Relaxed structures: Cd4SSeTe2

In Cd4SSeTe2, every Cd atom was replaced by Sn or Pb. Each began in the structure of Cd4SSeTe2, and the atoms and the lattice relaxed within its symmetry.

Sn4SSeTe2 (Pm), relaxed in rev-vdW-DF2 (VASP):
{"group": "Pm", "cell": {"a": 4.465, "b": 4.34, "c": 12.31, "beta": 91.02}, "sites": [["S", "1a", 0.198, 0, 0.3795], ["Se", "1b", 0.7373, 0.5, 0.1282], ["Sn", "1a", 0.24, 0, 0.605], ["Sn", "1a", 0.2927, 0, 0.1296], ["Sn", "1b", 0.759, 0.5, 0.8829], ["Sn", "1b", 0.8059, 0.5, 0.3687], ["Te", "1a", 0.241, 0, 0.8795], ["Te", "1b", 0.7261, 0.5, 0.6266]]}

Sn4SSeTe2 (Pm), held on the lattice of Cd4SSeTe2, relaxed in rev-vdW-DF2 (VASP):
{"group": "Pm", "cell": {"a": 4.209, "b": 4.185, "c": 11.56, "beta": 90.02}, "sites": [["S", "1a", 0.7534, 0, 0.3731], ["Se", "1b", 0.2503, 0.5, 0.1277], ["Sn", "1a", 0.7493, 0, 0.1353], ["Sn", "1a", 0.7512, 0, 0.6075], ["Sn", "1b", 0.2475, 0.5, 0.3701], ["Sn", "1b", 0.248, 0.5, 0.886], ["Te", "1a", 0.7487, 0, 0.873], ["Te", "1b", 0.2515, 0.5, 0.6273]]}
